Computed properties of In2Ga3As2Sb3 (Imm2)

The starting structure is that of GaSb (F-43m), with 2/5 of the Ga replaced by In and 2/5 of the Sb replaced by As in one ordered arrangement.

Method
We optimised the atoms and lattice with plane-wave r2SCAN in VASP, keeping the symmetry. We then ran the hybrid HSE06 (VASP) on the result. For comparison we relaxed it with PBEsol (VASP) and the machine-learned potential SevenNet-0.

Computing times, on virtual CPUs of a shared Intel Xeon server
Method | k-points | One run
r2SCAN (VASP) | 7×7×7 | 4.1 min on 6 CPUs
PBEsol (VASP) | 7×7×7 | 4.7 min on 2 CPUs
mBEEF (VASP) | 7×7×7 | 7.2 min on 4 CPUs
HSE06 (VASP) | 4×4×4 | 33 min on 16 CPUs
SevenNet-0 | n/a | under 1 s on 1 CPU
One run is the wall time to compute the 10-atom cell from scratch, at fixed geometry with those k-points, plus any analysis of its bands, orbitals and charges, which differs between methods.

Spin-orbit coupling is left out of the properties listed below, though the crystal holds Sb.

Properties
Property | Method and value
Band gap (eV) | r2SCAN gives 0.00, HSE06 gives 0.30, PBEsol gives 0.00
Formation energy (eV/atom) | r2SCAN gives −0.273, PBEsol gives −0.133, SevenNet-0 gives −0.179
Volume per atom (Å³) | r2SCAN gives 28.72, PBEsol gives 28.42, SevenNet-0 gives 29.82
Bulk modulus (GPa) | SevenNet-0 gives 41

It has no band gap in r2SCAN.

Stability
At 0 K, SevenNet-0 finds no imaginary vibration in a supercell of 40 atoms.

Structure
The crystal is orthorhombic (Imm2). Its primitive cell in JSON:
{"lattice_angstrom": [[0.0, -4.3279, 0.0], [-4.3265, 0.0, 0.0], [2.1632, -2.164, -15.3393]], "species": ["Ga", "Ga", "Ga", "As", "As", "In", "In", "Sb", "Sb", "Sb"], "fractional": [[0.9918, 0.0082, 0.0164], [0.8055, 0.1945, 0.3889], [0.2056, 0.7944, 0.5888], [0.9486, 0.5514, 0.1027], [0.3485, 0.1515, 0.3029], [0.3986, 0.6014, 0.2028], [0.5985, 0.4015, 0.8029], [0.7555, 0.7445, 0.4889], [0.1558, 0.3442, 0.6884], [0.5414, 0.9586, 0.9171]]}